Relaxed structures: HfZrO4

One point defect at a time was put into HfZrO4: Hf vacancy; H interstitial. The perfect cell has 24 atoms. Its lattice was held, and the atoms relaxed.

A neutral H interstitial in HfZrO4 (Pc), 24-atom cell, relaxed in PBEsol (Quantum ESPRESSO):
25
Lattice="4.2342 0 5.2058 -5.1133 5.1933 -0.0004 -5.1133 -5.1933 -0.0004" pbc="T T T"
O -7.406 0.119 0.089
O -2.33 0.171 0.082
O -5.672 -2.006 0.834
O -5.69 3.181 0.903
Zr -3.906 -0.99 1.083
Zr -3.945 4.235 1.107
Hf -6.842 1.59 1.468
Hf -1.726 1.657 1.526
O 0.059 0.645 1.744
O -5.05 0.597 1.752
O -3.203 -2.457 2.507
O -3.302 2.762 2.519
O -7.857 0.073 2.701
O -2.646 0.062 2.653
O -1.011 2.246 3.463
O -1.057 -3.13 3.577
Zr -4.208 1.114 3.646
Zr 0.731 1.188 3.686
H -1.409 -3.952 4.042
Hf -2.198 -1.374 4.144
Hf -2.174 3.782 4.146
O -0.393 -0.428 4.314
O -5.559 -0.329 4.383
O 1.397 -2.568 5.106
O 1.37 2.674 5.11
